Relaxed structures: SnO2

In SnO2, a fraction x of the Sn atoms was replaced by Ti. Every composition used one cell of 12 atoms with 4 of these sites, and the atoms and the lattice relaxed.

TiSn3O8 (R-3), relaxed in PBEsol (VASP):
{"group": "R-3", "cell": {"a": 7.106, "c": 8.839}, "sites": [["O", "6c", 0, 0, 0.1524], ["O", "18f", 0.0466, 0.2627, 0.6115], ["Sn", "9d", 0, 0.5, 0.5], ["Ti", "3b", 0, 0, 0.5]]}

TiSnO4 (P21/c), unstable to distortion according to a learned potential, relaxed in PBEsol (VASP):
{"group": "P2_1/c", "cell": {"a": 4.99, "b": 4.983, "c": 4.978, "beta": 91.2}, "sites": [["O", "4e", 0.1655, 0.1502, 0.3573], ["O", "4e", 0.3503, 0.6648, 0.3297], ["Sn", "2a", 0, 0, 0], ["Ti", "2d", 0.5, 0, 0.5]]}
